Relaxed structures: Ge3Si3N8

A uniaxial stress strained Ge3Si3N8 along [0001]. Positive strain is tensile. Indices refer to the conventional cell of the ordered crystal (R3). On the cubic axes of the simpler crystal in which Si and Ge aren't told apart, [0001] is of the type <111>. The atoms and the rest of the lattice relaxed, so that the only stress is the imposed one.

Ge3Si3N8 (R3), -1.2% uniaxial strain along [0001], relaxed in PBEsol (VASP):
{"group": "R3", "cell": {"a": 9.396, "c": 5.687}, "sites": [["Ge", "9b", 0.1666, 0.4566, 0.5831], ["N", "3a", 0, 0, 0.4418], ["N", "3a", 0, 0, 0.9409], ["N", "9b", 0.1411, 0.7915, 0.3429], ["N", "9b", 0.1521, 0.3558, 0.8635], ["Si", "9b", 0.1663, 0.7059, 0.0829]]}

Ge3Si3N8 (R3), -2.4% uniaxial strain along [0001], relaxed in PBEsol (VASP):
{"group": "R3", "cell": {"a": 9.419, "c": 5.618}, "sites": [["Ge", "9b", 0.1661, 0.4576, 0.5827], ["N", "3a", 0, 0, 0.442], ["N", "3a", 0, 0, 0.9409], ["N", "9b", 0.1416, 0.7922, 0.3433], ["N", "9b", 0.1528, 0.3558, 0.8632], ["Si", "9b", 0.166, 0.7049, 0.0831]]}

Ge3Si3N8 (R3), -3.6% uniaxial strain along [0001], relaxed in PBEsol (VASP):
{"group": "R3", "cell": {"a": 9.443, "c": 5.549}, "sites": [["Ge", "9b", 0.1655, 0.4586, 0.5823], ["N", "3a", 0, 0, 0.4421], ["N", "3a", 0, 0, 0.9409], ["N", "9b", 0.1421, 0.7929, 0.3437], ["N", "9b", 0.1534, 0.3559, 0.863], ["Si", "9b", 0.1656, 0.7038, 0.0833]]}

Ge3Si3N8 (R3), -3.6% uniaxial strain along [0001], other dimensions held, relaxed in PBEsol (VASP):
{"group": "R3", "cell": {"a": 9.373, "c": 5.549}, "sites": [["Ge", "9b", 0.1657, 0.4581, 0.5825], ["N", "3a", 0, 0, 0.4444], ["N", "3a", 0, 0, 0.9437], ["N", "9b", 0.1428, 0.7943, 0.3426], ["N", "9b", 0.154, 0.3549, 0.8622], ["Si", "9b", 0.1658, 0.7042, 0.0833]]}
